Relaxed structures: WSnS3Se

Films of WSnS3Se with (110) faces were cut to different thicknesses. Each has the bulk's composition, and bare surfaces. Indices refer to the conventional cell of the ordered crystal (Imm2). The in-plane lattice was held at the bulk's, and all atoms relaxed.

WSnS3Se (Imm2), relaxed in PBEsol:
{"group": "Imm2", "cell": {"a": 6.887, "b": 7.541, "c": 10.528}, "sites": [["S", "4c", 0.2347, 0, 0.8551], ["S", "4c", 0.2415, 0.5, 0.9078], ["S", "4d", 0, 0.2497, 0.6206], ["Se", "4d", 0, 0.2714, 0.1155], ["Sn", "4d", 0, 0.2414, 0.3631], ["W", "4c", 0.2016, 0, 0.6379]]}

WSnS3Se (Imm2), relaxed in r2SCAN+SOC:
{"group": "Imm2", "cell": {"a": 6.957, "b": 7.6, "c": 10.606}, "sites": [["S", "4c", 0.2379, 0, 0.8541], ["S", "4c", 0.2463, 0.5, 0.907], ["S", "4d", 0, 0.2477, 0.6202], ["Se", "4d", 0, 0.2709, 0.1178], ["Sn", "4d", 0, 0.2414, 0.363], ["W", "4c", 0.2008, 0, 0.6379]]}

The (110) surface of WSnS3Se (Imm2), 5.1 Å film, relaxed in r2SCAN:
12
Lattice="7.3932 0.0092 0 -0.2132 7.3901 0 0 0 15.7619" pbc="T T F"
S 6.028 3.745 6.303
S 5.942 0.536 6.408
S 1.81 0.633 6.506
Se 2.037 3.826 6.849
Sn 0.201 5.681 6.752
W 0.135 2.226 7.101
W 5.824 0.479 8.661
Se 4.069 5.919 8.913
Sn 2.373 0.309 9.01
S -0.14 6.234 9.256
S 0.082 2.106 9.354
S 4.269 1.932 9.459

The (110) surface of WSnS3Se (Imm2), 5.1 Å film, relaxed in PBEsol:
12
Lattice="7.3336 -0.0011 0 -0.2217 7.3302 0 0 0 15.7619" pbc="T T F"
S 5.98 3.702 6.299
S 5.908 0.527 6.386
S 1.806 0.649 6.502
Sn 0.185 5.658 6.755
Se 2.042 3.806 6.915
W 0.144 2.215 7.126
W 5.77 0.453 8.636
Se 4.014 5.839 8.847
Sn 2.329 0.308 9.007
S -0.171 6.171 9.26
S 0.074 2.074 9.376
S 4.237 1.905 9.463

The (110) surface of WSnS3Se (Imm2), 5.1 Å film, relaxed in r2SCAN+SOC:
12
Lattice="7.3933 0.0041 0 -0.2183 7.39 0 0 0 15.7619" pbc="T T F"
S 6.026 3.739 6.305
S 5.943 0.53 6.408
S 1.811 0.634 6.508
Se 2.034 3.827 6.845
Sn 0.195 5.681 6.751
W 0.136 2.226 7.101
W 5.823 0.473 8.661
Se 4.062 5.917 8.917
Sn 2.372 0.309 9.011
S -0.146 6.232 9.253
S 0.082 2.105 9.354
S 4.27 1.93 9.457

The (110) surface of WSnS3Se (Imm2), 10.2 Å film, relaxed in r2SCAN:
24
Lattice="7.3932 0.0092 0 -0.2132 7.3901 0 0 0 20.849" pbc="T T F"
S 6.018 3.73 6.325
S 1.809 0.638 6.448
S 5.972 0.394 6.626
Se 2.033 3.801 6.644
Sn 0.268 5.678 6.736
W 0.097 2.181 7.068
W 5.991 0.704 8.924
Sn 2.35 0.36 9.061
S 4.229 2.191 9.078
Se 4.115 6.036 9.188
S 0.044 6.24 9.211
S 0.297 2.286 9.335
S 2.291 4.341 11.514
S 5.725 4.484 11.638
Se 6.051 0.421 11.661
S 2.504 0.414 11.771
Sn 4.278 2.347 11.788
W 3.831 6.087 11.925
W 2.39 4.544 13.781
Sn 6.293 4.277 14.113
Se 0.829 2.56 14.205
S 4.14 6.115 14.223
S 3.984 2.879 14.401
S 0.807 5.97 14.524

The (110) surface of WSnS3Se (Imm2), 10.2 Å film, relaxed in PBEsol:
24
Lattice="7.3336 -0.0011 0 -0.2217 7.3302 0 0 0 20.849" pbc="T T F"
S 5.992 3.68 6.3
S 1.799 0.647 6.459
S 5.928 0.369 6.654
Se 2.056 3.76 6.763
Sn 0.269 5.638 6.785
W 0.11 2.161 7.104
W 5.929 0.693 8.947
Sn 2.311 0.369 9.092
S 4.188 2.195 9.063
Se 4.075 5.975 9.211
S 0.003 6.181 9.255
S 0.285 2.283 9.372
S 2.25 4.308 11.477
Se 6.007 0.408 11.638
S 5.679 4.472 11.594
S 2.456 0.41 11.786
Sn 4.224 2.341 11.757
W 3.788 6.045 11.902
W 2.367 4.487 13.745
Se 0.827 2.494 14.086
Sn 6.231 4.222 14.064
S 4.111 6.056 14.195
S 3.931 2.845 14.39
S 0.804 5.893 14.549

The (110) surface of WSnS3Se (Imm2), 10.2 Å film, relaxed in r2SCAN+SOC:
24
Lattice="7.3933 0.0041 0 -0.2183 7.39 0 0 0 20.849" pbc="T T F"
S 6.017 3.726 6.328
S 1.811 0.641 6.451
S 5.974 0.393 6.626
Se 2.03 3.805 6.637
Sn 0.262 5.681 6.735
W 0.1 2.183 7.068
W 5.994 0.697 8.925
Sn 2.353 0.362 9.065
S 4.232 2.19 9.078
Se 4.11 6.035 9.187
S 0.041 6.241 9.209
S 0.301 2.286 9.336
S 2.288 4.334 11.513
S 5.721 4.478 11.64
Se 6.049 0.418 11.662
S 2.502 0.407 11.771
Sn 4.273 2.341 11.784
W 3.829 6.081 11.924
W 2.385 4.538 13.781
Sn 6.287 4.274 14.114
Se 0.822 2.56 14.212
S 4.133 6.11 14.223
S 3.978 2.873 14.398
S 0.802 5.967 14.521

The (110) surface of WSnS3Se (Imm2), 15.3 Å film, relaxed in r2SCAN:
36
Lattice="7.3932 0.0092 0 -0.2132 7.3901 0 0 0 25.936" pbc="T T F"
S 6.036 3.724 6.295
S 1.832 0.63 6.446
S 5.987 0.386 6.6
Se 2.046 3.792 6.615
Sn 0.284 5.673 6.719
W 0.111 2.174 7.044
W 5.996 0.701 8.901
S 4.235 2.194 9.044
Sn 2.353 0.352 9.063
Se 4.103 6.025 9.203
S 0.046 6.23 9.187
S 0.295 2.29 9.31
Se 6.063 0.454 11.614
Sn 4.315 2.396 11.735
S 2.348 4.275 11.691
S 5.751 4.547 11.652
S 2.534 0.419 11.753
W 3.838 6.079 11.946
W 2.522 4.722 13.99
Sn 6.218 4.357 14.201
S 0.747 6.188 14.183
S 4.28 6.267 14.245
Se 0.818 2.659 14.322
S 4.111 2.857 14.284
S 6.416 0.988 16.626
S 2.47 1.119 16.749
Se 2.584 4.459 16.733
S 6.417 4.443 16.892
Sn 0.809 6.37 16.873
W 0.569 2.718 17.035
W 6.527 1.175 18.892
Sn 3.034 0.898 19.217
S 0.884 2.737 19.336
Se 4.754 6.583 19.321
S 0.515 6.883 19.49
S 4.942 2.597 19.641

The (110) surface of WSnS3Se (Imm2), 15.3 Å film, relaxed in PBEsol:
36
Lattice="7.3336 -0.0011 0 -0.2217 7.3302 0 0 0 25.936" pbc="T T F"
S 6.029 3.667 6.275
S 1.832 0.631 6.502
S 5.953 0.36 6.642
Se 2.077 3.745 6.78
Sn 0.288 5.63 6.79
W 0.135 2.149 7.107
W 5.903 0.686 8.934
S 4.162 2.18 9.051
Sn 2.286 0.344 9.154
Se 4.04 5.958 9.238
S -0.028 6.158 9.247
S 0.251 2.276 9.378
Se 6.021 0.421 11.609
S 5.699 4.511 11.632
Sn 4.254 2.362 11.748
S 2.3 4.222 11.696
S 2.486 0.396 11.807
W 3.81 6.004 11.947
W 2.516 4.67 13.989
S 0.748 6.163 14.129
Sn 6.17 4.336 14.188
S 4.252 6.233 14.24
Se 0.829 2.629 14.328
S 4.065 2.827 14.304
S 6.357 1.009 16.558
S 2.468 1.171 16.689
Se 2.569 4.441 16.698
Sn 0.794 6.365 16.782
S 6.348 4.433 16.885
W 0.561 2.739 17.002
W 6.48 1.13 18.829
Sn 3.005 0.871 19.146
Se 4.722 6.47 19.156
S 0.888 2.699 19.295
S 0.493 6.81 19.434
S 4.919 2.522 19.661

The (110) surface of WSnS3Se (Imm2), 15.3 Å film, relaxed in r2SCAN+SOC:
36
Lattice="7.3933 0.0041 0 -0.2183 7.39 0 0 0 25.936" pbc="T T F"
S 6.036 3.723 6.302
S 1.834 0.636 6.45
S 5.991 0.386 6.602
Se 2.044 3.798 6.612
Sn 0.28 5.679 6.72
W 0.116 2.179 7.046
W 6 0.695 8.904
S 4.241 2.195 9.046
Sn 2.357 0.358 9.068
Se 4.099 6.026 9.203
S 0.044 6.233 9.188
S 0.3 2.29 9.313
Se 6.064 0.452 11.616
Sn 4.314 2.393 11.734
S 2.348 4.271 11.69
S 5.75 4.544 11.654
S 2.536 0.416 11.757
W 3.838 6.075 11.946
W 2.52 4.717 13.99
Sn 6.215 4.352 14.202
S 0.744 6.184 14.179
S 4.279 6.261 14.246
Se 0.814 2.656 14.32
S 4.108 2.852 14.282
S 6.415 0.977 16.623
S 2.466 1.114 16.748
Se 2.577 4.458 16.733
S 6.41 4.431 16.89
Sn 0.797 6.365 16.868
W 0.569 2.714 17.032
W 6.521 1.165 18.89
Sn 3.027 0.896 19.216
S 0.878 2.732 19.334
Se 4.742 6.578 19.324
S 0.503 6.879 19.486
S 4.937 2.591 19.634
